Orthorhombic GeZr3O8 from first principles

GeZr3O8 was derived from HfZr3O8 (C222; itself made from ZrO2 by substitution) by replacing Hf by Ge.

Method
The geometry is from PBE (420 eV cutoff) under symmetry constraints. Single-point runs followed with the hybrid HSEsol. Values from the machine-learned potential MACE-MPA-0+D3(BJ) follow a separate relaxation.

Computing times, on virtual CPUs of a shared Intel Xeon (Granite Rapids) server
Method | k-points | One run
PBE | 6×6×5 | 87 s on 1 CPU
r2SCAN | 6×6×5 | 1.7 min on 4 CPUs
HSEsol | 3×3×3 | 3.1 min on 1 CPU
MACE-MPA-0+D3(BJ) | n/a | under 1 s on 1 CPU
One run is the wall time to compute the 12-atom cell from scratch, at fixed geometry with those k-points, plus any analysis of its bands, orbitals and charges, which differs between methods.

Structure
The crystal is orthorhombic (C222). Its primitive cell in POSCAR format:
GeZr3O8
1.0
-3.3338 -4.9251 0
5.9473 0.0019 0
0 0 5.5866
O Zr Ge
8 3 1
Direct
0.7815 0.7003 0.7379
0.2185 0.2997 0.7379
0.689 0.311 0.5
0.311 0.689 0.5
0.2997 0.2185 0.2621
0.7003 0.7815 0.2621
0.1994 0.8006 0
0.8006 0.1994 0
0 0.5 0.7444
0.5 0 0.2556
0 0 0
0.5 0.5 0.5

Properties
Property | Method and value
Band gap (eV) | PBE gives 3.62, HSEsol gives 5.19
Formation energy (eV/atom) | PBE gives −2.901, MACE-MPA-0+D3(BJ) gives −3.054
Volume per atom (Å³) | PBE gives 13.63, MACE-MPA-0+D3(BJ) gives 13.70
Bulk modulus (GPa) | PBE gives 169, MACE-MPA-0+D3(BJ) gives 161
Harmonic-mean electron mass (m_e) | PBE gives 1.678
Shear modulus (GPa) | PBE gives 46, MACE-MPA-0+D3(BJ) gives 40

In PBE the gap is direct; the valence edge is mainly O p; the conduction edge is mainly Zr d and Ge s.

Stability
At 0 K, PBE finds no imaginary vibration at the zone centre.